Relaxed structures from a DFT study of Sb on Te's site in ZnTe (F-43m)

They can include metastable forms and reference structures, such as a clean host or a free molecule. Learned potentials proposed many of the starting structures, and made any amorphous part.

A periodic cell (SbTe26Zn27, charge -1), relaxed in r2SCAN+rVV10:
54
Lattice="9.1221 0 -9.1221 0 9.1221 -9.1221 9.1221 9.1221 0" pbc="T T T"
Zn 9.188 9.185 -18.181
Zn 12.114 12.118 -18.195
Zn 15.207 15.214 -18.226
Sb 10.649 10.661 -16.72
Te 13.682 13.68 -16.745
Te 16.727 16.726 -16.735
Zn 12.107 9.179 -15.262
Zn 9.167 12.112 -15.253
Zn 9.116 6.104 -15.195
Zn 6.098 9.121 -15.198
Zn 15.18 12.169 -15.201
Zn 12.165 15.186 -15.204
Te 10.654 7.604 -13.684
Te 13.676 10.62 -13.692
Te 7.596 10.651 -13.678
Te 10.622 13.678 -13.691
Te 16.725 13.67 -13.687
Te 13.679 16.715 -13.689
Zn 6.083 6.08 -12.165
Zn 12.149 6.093 -12.161
Zn 9.119 9.123 -12.177
Zn 15.208 9.155 -12.163
Zn 6.081 12.162 -12.16
Zn 12.166 12.17 -12.189
Zn 9.146 15.213 -12.163
Zn 9.121 3.049 -12.14
Zn 3.05 9.121 -12.147
Te 10.66 4.561 -10.641
Te 7.603 7.595 -10.642
Te 13.691 7.601 -10.648
Te 10.642 10.64 -10.649
Te 16.734 10.622 -10.635
Te 4.564 10.651 -10.646
Te 7.601 13.69 -10.646
Te 13.681 13.671 -10.645
Te 10.633 16.727 -10.64
Zn 6.106 3.049 -9.127
Zn 3.051 6.104 -9.13
Zn 9.122 6.068 -9.124
Zn 6.069 9.123 -9.128
Zn 12.17 9.129 -9.125
Zn 9.123 12.174 -9.123
Te 7.603 4.561 -7.586
Te 4.562 7.604 -7.594
Te 10.643 7.596 -7.604
Te 7.597 10.64 -7.604
Te 13.691 10.643 -7.6
Te 10.644 13.691 -7.602
Zn 3.044 3.052 -6.078
Zn 6.084 6.093 -6.097
Zn 9.122 9.127 -6.078
Te 4.564 4.569 -4.559
Te 7.6 7.6 -4.556
Te 10.646 10.64 -4.555

A periodic cell (SbTe26Zn27, charge +1), relaxed in r2SCAN+rVV10:
54
Lattice="9.1221 0 -9.1221 0 9.1221 -9.1221 9.1221 9.1221 0" pbc="T T T"
Zn 9.162 9.172 -18.21
Sb 10.645 10.609 -16.722
Te 13.69 13.681 -16.72
Te 16.725 16.71 -16.735
Zn 9.12 6.096 -15.201
Zn 12.127 9.17 -15.23
Zn 15.196 12.163 -15.193
Te 10.653 7.582 -13.679
Te 7.629 10.632 -13.712
Te 13.685 10.614 -13.683
Te 10.648 13.679 -13.681
Te 16.721 13.675 -13.685
Te 13.688 16.732 -13.678
Zn 9.112 3.044 -12.157
Zn 6.084 6.09 -12.165
Zn 9.137 9.13 -12.169
Zn 15.21 9.146 -12.163
Zn 12.177 12.165 -12.17
Te 10.636 4.564 -10.652
Te 7.594 7.61 -10.649
Te 13.691 7.588 -10.647
Te 4.532 10.639 -10.614
Te 10.649 10.633 -10.645
Te 16.727 10.617 -10.643
Te 7.604 13.659 -10.644
Te 13.687 13.676 -10.646
Te 10.635 16.709 -10.644
Zn 12.105 3.097 -9.071
Zn 3.045 6.097 -9.125
Zn 9.116 6.103 -9.13
Zn 15.211 6.095 -9.125
Zn 6.073 9.135 -9.111
Zn 12.169 9.128 -9.125
Zn 9.13 12.167 -9.116
Zn 15.213 12.164 -9.136
Te 7.599 4.557 -7.611
Te 4.564 7.586 -7.594
Te 10.643 7.593 -7.604
Te 7.602 10.635 -7.598
Te 13.686 10.636 -7.608
Te 10.645 13.679 -7.603
Zn 6.089 0.006 -6.096
Zn 9.165 3.088 -6.122
Zn 6.079 6.095 -6.076
Zn 12.172 6.1 -6.076
Zn 9.123 9.129 -6.081
Zn 12.158 12.165 -6.086
Te 4.565 4.536 -4.562
Te 7.602 7.586 -4.56
Te 10.639 10.634 -4.56
Zn 3.032 0.009 -3.031
Zn 6.083 3.051 -3.038
Zn 3.052 6.096 -3.044
Zn 9.123 6.095 -3.037

A periodic cell (SbTe26Zn27, charge +1, net moment 2 μB), relaxed in r2SCAN+rVV10:
54
Lattice="9.1221 0 -9.1221 0 9.1221 -9.1221 9.1221 9.1221 0" pbc="T T T"
Sb 10.637 10.626 -16.733
Te 13.684 13.671 -16.722
Te 16.73 16.73 -16.733
Zn 9.124 6.097 -15.213
Zn 12.174 9.201 -15.185
Zn 9.129 12.151 -15.187
Te 10.645 7.609 -13.695
Te 7.592 10.627 -13.676
Te 13.708 10.643 -13.662
Te 10.648 13.671 -13.686
Te 16.729 13.687 -13.687
Te 13.683 16.715 -13.683
Zn 6.082 6.086 -12.164
Zn 12.17 6.094 -12.165
Zn 9.127 9.125 -12.154
Zn 12.168 12.17 -12.154
Te 4.569 10.629 -10.652
Te 16.705 10.636 -10.662
Te 10.642 4.543 -10.64
Te 7.602 7.59 -10.642
Te 13.679 7.591 -10.639
Te 10.644 10.637 -10.644
Te 7.609 13.682 -10.639
Te 13.68 13.688 -10.637
Te 10.633 16.73 -10.637
Zn 9.121 0.074 -9.127
Zn 3.033 6.097 -9.121
Zn 9.128 6.085 -9.119
Zn 15.212 6.093 -9.123
Zn 6.09 9.127 -9.118
Zn 12.161 9.13 -9.119
Zn 3.053 12.152 -9.116
Zn 9.129 12.165 -9.117
Zn 15.197 12.166 -9.128
Te 7.608 4.541 -7.606
Te 4.549 7.612 -7.6
Te 10.644 7.593 -7.604
Te 7.604 10.636 -7.603
Te 13.682 10.637 -7.604
Te 10.642 13.681 -7.603
Zn 6.08 6.093 -6.076
Zn 12.166 6.087 -6.083
Zn 9.13 9.131 -6.087
Zn 15.2 9.124 -6.089
Zn 6.093 12.171 -6.081
Zn 12.156 12.162 -6.089
Te 4.553 4.557 -4.572
Te 7.609 7.591 -4.57
Te 10.642 10.636 -4.562
Zn 6.084 3.073 -3.039
Zn 9.127 6.092 -3.038
Zn 6.087 9.11 -3.041
Zn 12.158 9.123 -3.044
Zn 9.12 12.167 -3.049

A periodic cell (SbTe26Zn27, net moment 1 μB), relaxed in r2SCAN+rVV10:
54
Lattice="9.1221 0 -9.1221 0 9.1221 -9.1221 9.1221 9.1221 0" pbc="T T T"
Zn 9.162 9.164 -18.212
Sb 10.637 10.619 -16.732
Te 13.681 13.678 -16.731
Te 16.721 16.713 -16.738
Zn 9.116 6.096 -15.202
Zn 12.115 9.169 -15.25
Zn 15.188 12.163 -15.199
Te 10.647 7.593 -13.685
Te 7.615 10.639 -13.703
Te 13.676 10.616 -13.694
Te 10.638 13.676 -13.691
Te 16.719 13.673 -13.69
Te 13.685 16.723 -13.685
Zn 9.112 3.043 -12.154
Zn 12.161 6.096 -12.168
Zn 3.038 9.122 -12.155
Zn 9.128 9.127 -12.172
Zn 15.203 9.148 -12.17
Zn 12.171 12.162 -12.182
Zn 15.204 15.205 -12.167
Te 10.64 4.565 -10.652
Te 13.682 13.672 -10.651
Te 7.594 7.605 -10.65
Te 13.687 7.594 -10.65
Te 4.543 10.642 -10.631
Te 10.646 10.637 -10.649
Te 16.725 10.617 -10.647
Te 7.602 13.671 -10.645
Te 10.631 16.712 -10.649
Zn 6.095 3.043 -9.138
Zn 12.103 3.055 -9.077
Zn 3.048 6.096 -9.132
Zn 9.117 6.094 -9.131
Zn 15.202 6.089 -9.12
Zn 6.071 9.129 -9.118
Zn 12.169 9.129 -9.126
Zn 9.129 12.167 -9.119
Te 7.598 4.562 -7.61
Te 4.561 7.592 -7.598
Te 10.643 7.598 -7.606
Te 7.6 10.638 -7.603
Te 13.688 10.64 -7.608
Te 10.646 13.684 -7.604
Zn 6.091 0 -6.091
Zn 3.04 3.045 -6.086
Zn 9.169 3.051 -6.14
Zn 6.083 6.095 -6.089
Zn 12.167 6.086 -6.081
Zn 9.125 9.13 -6.081
Te 4.564 4.552 -4.564
Te 7.601 7.595 -4.562
Te 10.642 10.639 -4.559
Zn 6.083 3.046 -3.042
Zn 9.13 6.087 -3.047

A periodic cell (SbTe63Zn64, charge -1), relaxed in r2SCAN+rVV10:
128
Lattice="-12.1628 0 12.1628 0 12.1628 12.1628 -12.1628 12.1628 0" pbc="T T T"
Zn -6.073 3.043 3.041
Zn -9.121 6.091 3.042
Zn -12.167 9.141 3.041
Zn -15.184 12.161 3.042
Te -4.556 4.564 4.566
Te -7.599 7.607 4.565
Te -10.636 10.635 4.561
Te -13.687 13.69 4.562
Zn -9.122 3.043 6.09
Zn -12.167 6.085 6.087
Zn -6.084 6.085 6.08
Zn -15.203 9.122 6.081
Zn -9.135 9.129 6.076
Zn -18.242 12.16 6.085
Zn -12.165 12.161 6.057
Zn -15.2 15.195 6.077
Te -7.597 4.564 7.607
Te -10.64 7.601 7.601
Te -4.561 7.601 7.602
Te -13.681 10.641 7.601
Te -7.597 10.636 7.596
Te -16.724 13.683 7.602
Te -10.646 13.679 7.599
Te -13.688 16.726 7.597
Zn -12.165 3.038 9.146
Zn -15.203 6.081 9.123
Zn -9.133 6.079 9.125
Zn -3.038 6.084 9.124
Zn -18.244 9.122 9.123
Zn -12.167 9.118 9.12
Zn -6.081 9.127 9.124
Zn -21.284 12.161 9.143
Zn -15.207 12.159 9.119
Zn -9.122 12.165 9.113
Zn -18.249 15.195 9.126
Zn -12.162 15.206 9.114
Te -10.629 4.558 10.638
Te -13.68 7.596 10.646
Te -7.597 7.595 10.637
Te -16.725 10.642 10.645
Te -10.642 10.638 10.64
Te -4.555 10.638 10.64
Te -19.763 13.692 10.638
Te -13.685 13.682 10.64
Te -7.599 13.68 10.641
Te -16.728 16.727 10.638
Te -10.643 16.725 10.642
Te -13.686 19.769 10.64
Zn -15.18 3.038 12.16
Zn -18.239 6.085 12.159
Zn -12.164 6.054 12.162
Zn -21.285 9.142 12.159
Zn -15.206 9.119 12.159
Zn -9.123 9.115 12.164
Zn -24.27 12.211 12.218
Zn -18.269 12.162 12.16
Zn -12.165 12.162 12.161
Zn -6.071 12.167 12.165
Zn -21.338 15.151 12.22
Zn -15.211 15.206 12.164
Zn -9.119 15.207 12.159
Zn -18.244 18.247 12.172
Zn -12.161 18.257 12.165
Zn -15.2 21.291 12.173
Te -13.689 4.559 13.696
Te -16.724 7.6 13.685
Te -10.644 7.594 13.681
Te -19.763 10.634 13.691
Te -13.685 10.638 13.684
Te -7.598 10.639 13.682
Sb -22.808 13.678 13.683
Te -16.726 13.678 13.68
Te -10.642 13.681 13.684
Te -4.559 13.681 13.687
Te -19.757 16.728 13.669
Te -13.684 16.725 13.682
Te -7.6 16.724 13.683
Te -16.722 19.765 13.683
Te -10.641 19.762 13.685
Te -13.688 22.798 13.676
Zn -21.339 12.215 15.149
Zn -24.272 15.149 15.15
Zn -15.201 6.079 15.193
Zn -18.249 9.128 15.192
Zn -12.162 9.115 15.203
Zn -15.212 12.165 15.204
Zn -9.12 12.16 15.206
Zn -18.269 15.203 15.204
Zn -12.167 15.207 15.206
Zn -21.287 18.219 15.203
Zn -15.209 18.246 15.207
Zn -18.244 21.28 15.207
Te -13.689 7.595 16.728
Te -16.73 10.636 16.728
Te -10.644 10.639 16.727
Te -19.762 13.665 16.727
Te -13.684 13.68 16.727
Te -7.6 13.681 16.726
Te -22.822 16.726 16.73
Te -16.726 16.716 16.721
Te -10.642 16.724 16.726
Te -19.769 19.757 16.721
Te -13.681 19.761 16.722
Te -16.725 22.803 16.722
Zn -15.202 9.127 18.245
Zn -18.246 12.177 18.243
Zn -21.286 15.203 18.219
Zn -15.208 15.207 18.247
Zn -24.316 18.246 18.243
Zn -18.247 18.241 18.242
Zn -21.282 21.281 18.245
Zn -12.161 12.167 18.255
Te -13.686 10.638 19.771
Te -16.723 13.679 19.766
Te -10.639 13.681 19.767
Te -19.768 16.716 19.762
Te -13.681 16.717 19.766
Te -22.806 19.764 19.766
Te -16.724 19.76 19.764
Te -19.767 22.803 19.765
Zn -15.2 12.175 21.288
Zn -18.242 15.207 21.28
Zn -21.281 18.246 21.279
Zn -24.316 21.29 21.288
Te -13.684 13.662 22.805
Te -16.722 16.717 22.808
Te -19.767 19.761 22.807
Te -22.814 22.796 22.799

A periodic cell (SbTe63Zn64, net moment 1 μB), relaxed in r2SCAN+rVV10:
128
Lattice="-12.1628 0 12.1628 0 12.1628 12.1628 -12.1628 12.1628 0" pbc="T T T"
Zn -9.123 6.086 3.042
Zn -12.164 9.135 3.04
Zn -6.084 9.123 3.038
Zn -15.193 12.162 3.033
Te -13.662 13.685 4.538
Te -4.559 4.556 4.559
Te -7.599 7.598 4.565
Te -10.633 10.63 4.565
Zn -3.032 3.039 6.07
Zn -12.167 6.083 6.084
Zn -6.082 6.081 6.082
Zn -15.202 9.122 6.08
Zn -9.126 9.122 6.081
Zn -12.155 12.162 6.068
Zn -6.078 12.166 6.087
Te -7.604 4.556 7.605
Te -10.644 7.599 7.602
Te -4.562 7.598 7.601
Te -13.682 10.642 7.599
Te -7.6 10.635 7.6
Te -16.725 13.675 7.603
Te -10.643 13.679 7.602
Te -13.682 16.718 7.601
Zn -6.096 3.038 9.134
Zn -15.204 6.081 9.122
Zn -9.127 6.087 9.12
Zn -3.043 6.083 9.121
Zn -18.246 9.122 9.124
Zn -12.164 9.125 9.121
Zn -6.081 9.126 9.123
Zn -0.002 9.119 9.118
Zn -21.294 12.162 9.135
Zn -15.201 12.16 9.127
Zn -9.12 12.164 9.119
Zn -3.048 12.165 9.115
Zn -12.157 15.204 9.123
Te -10.646 4.565 10.636
Te -13.687 7.604 10.64
Te -7.602 7.597 10.641
Te -16.728 10.642 10.644
Te -10.642 10.64 10.642
Te -4.559 10.636 10.64
Te -13.682 13.682 10.644
Te -7.6 13.68 10.641
Te -16.727 16.718 10.644
Te -10.642 16.724 10.645
Te -13.687 19.759 10.64
Te -19.792 13.686 10.668
Zn -9.183 3.056 12.22
Zn -18.243 6.082 12.16
Zn -12.169 6.087 12.158
Zn -6.081 6.089 12.165
Zn -21.287 9.135 12.163
Zn -15.206 9.125 12.163
Zn -9.123 9.124 12.164
Zn -3.044 9.12 12.163
Zn -24.293 12.197 12.19
Zn -18.261 12.162 12.173
Zn -12.162 12.163 12.164
Zn -6.077 12.166 12.161
Zn -15.204 15.204 12.169
Zn -9.121 15.205 12.16
Zn -12.161 18.251 12.166
Te -13.69 4.563 13.682
Te -16.725 7.599 13.682
Te -10.644 7.599 13.682
Te -19.765 10.633 13.694
Te -13.685 10.64 13.685
Te -7.6 10.642 13.682
Sb -22.813 13.647 13.679
Te -16.725 13.679 13.684
Te -10.642 13.682 13.684
Te -4.562 13.681 13.684
Te -19.756 16.729 13.686
Te -13.682 16.724 13.685
Te -7.603 16.723 13.681
Te -16.725 19.761 13.687
Te -10.642 19.758 13.686
Te -13.691 22.792 13.672
Zn -12.108 3.055 15.151
Zn -15.206 6.087 15.199
Zn -9.12 6.085 15.206
Zn -12.162 9.124 15.204
Zn -6.083 9.124 15.203
Zn -21.326 12.206 15.17
Zn -15.208 12.164 15.207
Zn -9.124 12.161 15.203
Zn -18.257 15.197 15.215
Zn -12.167 15.205 15.206
Zn -6.082 15.204 15.199
Zn -15.206 18.243 15.207
Te -13.685 7.597 16.724
Te -16.727 10.635 16.726
Te -10.645 10.642 16.727
Te -19.757 13.66 16.735
Te -13.685 13.68 16.726
Te -7.605 13.681 16.722
Te -22.803 16.732 16.735
Te -16.726 16.721 16.726
Te -10.646 16.723 16.724
Te -19.764 19.765 16.726
Te -13.682 19.76 16.722
Te -16.723 22.804 16.724
Zn -12.162 6.089 18.247
Zn -15.204 9.126 18.245
Zn -9.124 9.124 18.244
Zn -6.087 12.162 18.241
Zn -21.276 15.197 18.234
Zn -15.207 15.205 18.246
Zn -9.128 15.204 18.245
Zn -18.245 18.246 18.245
Zn -12.166 12.166 18.25
Te -13.686 10.636 19.767
Te -16.725 13.681 19.764
Te -10.643 13.681 19.765
Te -19.764 16.721 19.764
Te -13.684 16.719 19.765
Te -22.803 19.76 19.765
Te -16.724 19.764 19.765
Te -19.767 22.804 19.767
Zn -18.244 15.205 21.282
Zn -12.174 15.197 21.297
Zn -21.283 18.243 21.283
Te -13.696 13.66 22.794
Te -16.724 16.719 22.805
Te -19.768 19.761 22.807
Te -22.817 22.788 22.795
Zn -15.192 15.197 24.316

A periodic cell (SbTe26Zn27, charge +1), relaxed in HSE06:
54
Lattice="9.1221 0 -9.1221 0 9.1221 -9.1221 9.1221 9.1221 0" pbc="T T T"
Sb 10.625 10.587 -16.744
Te 13.691 13.67 -16.707
Te 16.728 16.734 -16.743
Zn 12.226 9.192 -15.133
Te 10.648 7.616 -13.696
Te 7.594 10.604 -13.678
Te 10.662 13.672 -13.675
Te 16.739 13.705 -13.693
Te 13.682 16.713 -13.687
Te 13.724 10.666 -13.644
Zn 6.083 6.084 -12.163
Zn 9.135 9.117 -12.138
Zn 12.172 12.17 -12.133
Te 4.567 10.604 -10.652
Te 16.686 10.651 -10.682
Te 10.633 4.536 -10.641
Te 7.607 7.584 -10.636
Te 13.675 7.59 -10.637
Te 10.645 10.639 -10.639
Te 7.607 13.674 -10.64
Te 13.676 13.705 -10.627
Te 10.625 16.731 -10.643
Zn 18.198 9.179 -9.179
Zn 3.023 6.102 -9.117
Zn 9.133 6.087 -9.114
Zn 6.106 9.119 -9.11
Zn 12.16 9.128 -9.117
Zn 9.131 12.164 -9.115
Zn 15.183 12.162 -9.132
Te 7.608 4.533 -7.614
Te 4.547 7.619 -7.597
Te 10.644 7.593 -7.603
Te 7.608 10.638 -7.602
Te 13.68 10.639 -7.605
Te 10.642 13.687 -7.604
Zn 0.007 6.101 -6.1
Zn 6.079 6.092 -6.068
Zn 12.161 6.092 -6.086
Zn 9.13 9.128 -6.087
Zn 15.186 9.114 -6.101
Zn 6.113 12.17 -6.075
Zn 12.153 12.161 -6.093
Zn 9.088 3.082 -6.007
Te 4.553 4.551 -4.572
Te 7.609 7.59 -4.573
Te 10.641 10.639 -4.566
Zn 12.146 9.112 -3.061
Zn 9.115 12.163 -3.063
Zn 6.083 3.082 -3.041
Zn 3.056 6.092 -3.045
Zn 9.115 6.089 -3.039
Zn 6.083 9.091 -3.043
Zn 3.111 3.082 -0.041
Zn 6.088 6.09 -0.012

A periodic cell (SbTe26Zn27, net moment 1 μB), relaxed in HSE06:
54
Lattice="9.1221 0 -9.1221 0 9.1221 -9.1221 9.1221 9.1221 0" pbc="T T T"
Zn 9.146 9.146 -18.231
Sb 10.639 10.587 -16.733
Te 13.691 13.686 -16.72
Te 16.719 16.708 -16.734
Zn 9.117 6.088 -15.203
Zn 12.131 9.151 -15.23
Zn 15.195 12.16 -15.196
Te 10.644 7.585 -13.682
Te 7.627 10.635 -13.716
Te 13.685 10.621 -13.686
Te 10.651 13.688 -13.677
Te 16.72 13.676 -13.688
Te 13.686 16.726 -13.683
Zn 12.168 6.095 -12.168
Zn 9.134 9.123 -12.168
Zn 15.204 9.138 -12.168
Zn 12.175 12.159 -12.175
Zn 18.231 12.161 -12.162
Zn 15.204 15.202 -12.168
Te 10.627 4.572 -10.662
Te 7.593 7.607 -10.654
Te 16.718 10.625 -10.653
Te 13.682 13.676 -10.651
Te 10.64 16.706 -10.653
Te 13.686 7.597 -10.648
Te 4.531 10.637 -10.618
Te 10.645 10.639 -10.646
Te 7.605 13.668 -10.644
Zn 12.106 3.095 -9.082
Zn 3.046 6.088 -9.13
Zn 9.117 6.101 -9.131
Zn 6.078 9.124 -9.112
Zn 12.167 9.127 -9.127
Zn 9.13 12.165 -9.118
Zn 15.209 12.161 -9.14
Te 7.59 4.567 -7.62
Te 4.562 7.589 -7.602
Te 10.643 7.601 -7.606
Te 7.602 10.64 -7.602
Te 13.684 10.64 -7.609
Te 10.643 13.683 -7.604
Zn 9.169 3.092 -6.133
Zn 6.081 6.095 -6.082
Zn 12.167 6.094 -6.082
Zn 9.123 9.127 -6.082
Zn 15.206 9.119 -6.097
Zn 12.16 12.165 -6.089
Te 4.561 4.549 -4.567
Te 7.601 7.596 -4.565
Te 10.641 10.641 -4.564
Zn 6.082 3.051 -3.042
Zn 9.121 6.09 -3.044
Zn 12.152 9.12 -3.041
Zn 6.083 6.09 -0.007

A periodic cell (SbTe26Zn27, charge -1), relaxed in HSE06:
54
Lattice="9.1221 0 -9.1221 0 9.1221 -9.1221 9.1221 9.1221 0" pbc="T T T"
Zn 9.188 9.185 -18.181
Zn 12.114 12.118 -18.195
Zn 15.207 15.214 -18.226
Sb 10.649 10.661 -16.72
Te 13.682 13.68 -16.745
Te 16.727 16.726 -16.735
Zn 12.107 9.179 -15.262
Zn 9.167 12.112 -15.253
Zn 9.116 6.104 -15.195
Zn 6.098 9.121 -15.198
Zn 15.18 12.169 -15.201
Zn 12.165 15.186 -15.204
Te 10.654 7.604 -13.684
Te 13.676 10.62 -13.692
Te 7.596 10.651 -13.678
Te 10.622 13.678 -13.691
Te 16.725 13.67 -13.687
Te 13.679 16.715 -13.689
Zn 6.083 6.08 -12.165
Zn 12.149 6.093 -12.161
Zn 9.119 9.123 -12.177
Zn 15.208 9.155 -12.163
Zn 6.081 12.162 -12.16
Zn 12.166 12.17 -12.189
Zn 9.146 15.213 -12.163
Zn 9.121 3.049 -12.14
Zn 3.05 9.121 -12.147
Te 10.66 4.561 -10.641
Te 7.603 7.595 -10.642
Te 13.691 7.601 -10.648
Te 10.642 10.64 -10.649
Te 16.734 10.622 -10.635
Te 4.564 10.651 -10.646
Te 7.601 13.69 -10.646
Te 13.681 13.671 -10.645
Te 10.633 16.727 -10.64
Zn 6.106 3.049 -9.127
Zn 3.051 6.104 -9.13
Zn 9.122 6.068 -9.124
Zn 6.069 9.123 -9.128
Zn 12.17 9.129 -9.125
Zn 9.123 12.174 -9.123
Te 7.603 4.561 -7.586
Te 4.562 7.604 -7.594
Te 10.643 7.596 -7.604
Te 7.597 10.64 -7.604
Te 13.691 10.643 -7.6
Te 10.644 13.691 -7.602
Zn 3.044 3.052 -6.078
Zn 6.084 6.093 -6.097
Zn 9.122 9.127 -6.078
Te 4.564 4.569 -4.559
Te 7.6 7.6 -4.556
Te 10.646 10.64 -4.555

A periodic cell (SbTe26Zn27, net moment 1 μB), relaxed in HSE06:
54
Lattice="9.1221 0 -9.1221 0 9.1221 -9.1221 9.1221 9.1221 0" pbc="T T T"
Zn 9.143 9.154 -18.205
Sb 10.657 10.619 -16.739
Te 13.7 13.697 -16.713
Te 16.722 16.707 -16.73
Zn 9.115 6.086 -15.197
Zn 12.114 9.156 -15.209
Zn 15.196 12.158 -15.191
Te 10.645 7.579 -13.676
Te 7.628 10.629 -13.71
Te 13.69 10.619 -13.682
Te 10.67 13.685 -13.679
Te 16.718 13.675 -13.68
Te 13.687 16.742 -13.673
Zn 6.083 6.083 -12.165
Zn 9.142 9.117 -12.163
Zn 15.209 9.134 -12.163
Zn 12.184 12.146 -12.165
Zn 6.081 12.159 -12.157
Zn 18.232 12.158 -12.158
Zn 9.13 15.211 -12.159
Te 10.627 4.579 -10.664
Te 7.604 13.668 -10.653
Te 7.585 7.621 -10.648
Te 13.694 7.589 -10.648
Te 10.643 10.641 -10.64
Te 16.725 10.62 -10.649
Te 4.524 10.659 -10.608
Te 13.686 13.676 -10.646
Te 10.637 16.718 -10.639
Zn 12.102 3.128 -9.068
Zn 3.046 6.091 -9.126
Zn 9.122 6.112 -9.138
Zn 6.064 9.134 -9.108
Zn 12.171 9.123 -9.129
Zn 15.206 12.145 -9.143
Zn 9.127 12.17 -9.116
Zn 6.091 15.208 -9.125
Te 7.598 4.563 -7.631
Te 4.554 7.598 -7.593
Te 10.642 7.608 -7.602
Te 7.601 10.643 -7.602
Te 13.68 10.639 -7.604
Te 10.643 13.684 -7.601
Zn 3.038 3.047 -6.083
Zn 9.113 3.131 -6.069
Zn 6.08 6.091 -6.085
Zn 12.179 6.107 -6.082
Zn 9.12 9.131 -6.077
Zn 15.208 9.116 -6.102
Te 4.574 4.545 -4.562
Te 7.605 7.586 -4.561
Te 10.643 10.642 -4.561
Zn 3.031 0.009 -3.025
Zn 3.051 6.087 -3.045

A periodic cell (SbTe26Zn27, charge +1), relaxed in HSE06:
54
Lattice="9.1221 0 -9.1221 0 9.1221 -9.1221 9.1221 9.1221 0" pbc="T T T"
Zn 9.146 9.156 -18.229
Sb 10.646 10.578 -16.725
Te 13.696 13.687 -16.708
Te 16.724 16.705 -16.729
Zn 9.121 6.087 -15.202
Zn 12.141 9.157 -15.214
Zn 15.203 12.161 -15.189
Te 10.647 7.577 -13.679
Te 7.642 10.626 -13.723
Te 13.692 10.62 -13.677
Te 10.663 13.687 -13.67
Te 16.72 13.679 -13.683
Te 13.692 16.734 -13.675
Zn 6.083 6.088 -12.164
Zn 9.145 9.128 -12.162
Zn 15.208 9.139 -12.163
Zn 12.181 12.161 -12.164
Zn 18.23 12.162 -12.164
Te 10.623 4.569 -10.66
Te 7.59 7.614 -10.654
Te 13.689 7.59 -10.644
Te 4.519 10.631 -10.601
Te 10.652 10.637 -10.643
Te 16.72 10.623 -10.65
Te 7.608 13.655 -10.64
Te 13.686 13.679 -10.647
Te 10.641 16.703 -10.646
Zn 12.108 3.13 -9.074
Zn 3.045 6.088 -9.124
Zn 9.115 6.114 -9.131
Zn 6.08 9.132 -9.102
Zn 12.167 9.127 -9.125
Zn 9.135 12.16 -9.112
Zn 15.205 12.161 -9.14
Te 7.591 4.563 -7.623
Te 4.564 7.584 -7.598
Te 10.645 7.596 -7.604
Te 7.604 10.637 -7.595
Te 13.683 10.636 -7.611
Te 10.644 13.677 -7.603
Zn 9.169 3.125 -6.121
Zn 6.078 6.098 -6.07
Zn 12.172 6.11 -6.075
Zn 9.124 9.127 -6.081
Zn 15.205 9.127 -6.102
Zn 12.155 12.159 -6.091
Te 4.561 4.532 -4.566
Te 7.603 7.589 -4.561
Te 10.636 10.637 -4.563
Zn 6.084 3.054 -3.038
Zn 3.057 6.097 -3.044
Zn 9.116 6.097 -3.036
Zn 12.147 9.129 -3.04
Zn 6.091 6.096 -0.009

A periodic cell (SbTe26Zn27, charge +1), relaxed in DD-RSH-CAM:
54
Lattice="9.1221 0 -9.1221 0 9.1221 -9.1221 9.1221 9.1221 0" pbc="T T T"
Sb 10.623 10.579 -16.745
Te 13.692 13.671 -16.702
Te 16.73 16.737 -16.743
Zn 12.238 9.191 -15.12
Te 10.65 7.62 -13.698
Te 7.595 10.601 -13.678
Te 10.668 13.673 -13.674
Te 16.743 13.711 -13.694
Te 13.683 16.714 -13.687
Te 13.732 10.674 -13.637
Zn 6.082 6.083 -12.163
Zn 9.137 9.114 -12.136
Zn 12.173 12.17 -12.129
Te 4.566 10.601 -10.651
Te 16.679 10.658 -10.69
Te 10.63 4.535 -10.64
Te 7.607 7.584 -10.636
Te 13.673 7.587 -10.637
Te 10.645 10.639 -10.639
Te 7.607 13.675 -10.64
Te 13.675 13.711 -10.624
Te 10.624 16.732 -10.642
Zn 18.183 9.174 -9.195
Zn 3.02 6.102 -9.113
Zn 9.133 6.087 -9.113
Zn 6.108 9.116 -9.108
Zn 12.16 9.127 -9.118
Zn 9.131 12.163 -9.116
Zn 15.18 12.161 -9.131
Te 7.609 4.532 -7.616
Te 4.544 7.623 -7.595
Te 10.644 7.596 -7.603
Te 7.608 10.639 -7.602
Te 13.679 10.64 -7.605
Te 10.642 13.686 -7.604
Zn 0.01 6.102 -6.103
Zn 6.078 6.088 -6.073
Zn 12.16 6.094 -6.087
Zn 9.129 9.127 -6.087
Zn 15.184 9.112 -6.103
Zn 6.117 12.17 -6.075
Zn 12.153 12.16 -6.092
Zn 9.082 3.09 -5.997
Te 4.553 4.553 -4.572
Te 7.61 7.586 -4.575
Te 10.641 10.639 -4.566
Zn 12.143 9.11 -3.062
Zn 9.114 12.162 -3.066
Zn 6.082 3.081 -3.042
Zn 3.051 6.088 -3.045
Zn 9.116 6.086 -3.04
Zn 6.083 9.081 -3.043
Zn 3.12 3.091 -0.048
Zn 6.087 6.087 -0.01
